Crystal record: TiRuRhTl (F-43m)

TiRuRhTl was built from TiRuRhAl (F-43m) by replacing Al by Tl.

The geometry is from r2SCAN (VASP, 520 eV cutoff) under symmetry constraints. Single-point runs followed with RPA@r2SCAN (VASP). Values from the hybrid HSE06 (VASP) and PBEsol (VASP) follow a separate relaxation.

Computing times, on virtual CPUs of a shared Intel Xeon server
Method | k-points | One run
r2SCAN (VASP) | 10×10×10 | not given
r2SCAN (GPAW) | 10×10×10 | 2.4 min on 2 CPUs
PBEsol (VASP) | 10×10×10 | not given
MS2 (GPAW) | 10×10×10 | 1.9 min on 4 CPUs
MS1 (VASP) | 10×10×10 | not given
HSE03 (VASP) | 6×6×6 | not given
HSE06 (VASP) | 8×8×8 | not given
RPA@r2SCAN (VASP) | n/a | not given
One run is the wall time to compute the 4-atom cell from scratch, at fixed geometry with those k-points, plus any analysis of its bands, orbitals and charges, which differs between methods. HSE06 (VASP) takes its exact exchange from every second k-point along each axis. The RPA's time for a cell covers about twenty starts of its program, on the primitive cell and several k-meshes, which count as one run.

The RPA's numerical error is about 5 meV per atom in a crystal with a clear gap and 15 in one without, or at times three times that, so it doesn't resolve smaller differences. The Fermi velocity is from interpolated bands, which at times puts it 10 to 20% too low. HSE06 tends to make a metal's bands too wide and its moments too large, so a GGA is often nearer to measurement. The density of states is a broadened average over interpolated bands, and can be 20% or more from the value at the Fermi level itself.

The crystal is cubic (F-43m). Its primitive cell in fractional coordinates:
a, b, c = 4.479, 4.479, 4.479 Å; α, β, γ = 60°, 60°, 60°
Tl 0.5 0.5 0.5
Ti 0 0 0
Ru 0.75 0.75 0.75
Rh 0.25 0.25 0.25

Property | Method and value
Formation energy (eV/atom) | r2SCAN gives −0.327, HSE06 gives −0.492, PBEsol gives −0.274, RPA@r2SCAN gives −0.332
Volume per atom (Å³) | r2SCAN gives 15.88, HSE06 gives 15.63, PBEsol gives 15.56
Bulk modulus (GPa) | r2SCAN gives 200, PBEsol gives 205
Density of states at E_F (states/eV per atom) | r2SCAN gives 0.18, HSE06 gives 0.08, PBEsol gives 0.19
Shear modulus (GPa) | r2SCAN gives 76, PBEsol gives 74
Debye temperature from elasticity (K) | r2SCAN gives 336, PBEsol gives 330
Highest phonon at Γ (cm⁻¹) | PBEsol gives 194
Mean Fermi velocity (10⁵ m/s) | r2SCAN gives 3.4, PBEsol gives 3.4

It has no band gap in r2SCAN, and the states at the Fermi level are mainly Ru d and Rh d. It has none in HSE06 either.

At 0 K, PBEsol finds no imaginary vibration at the zone centre.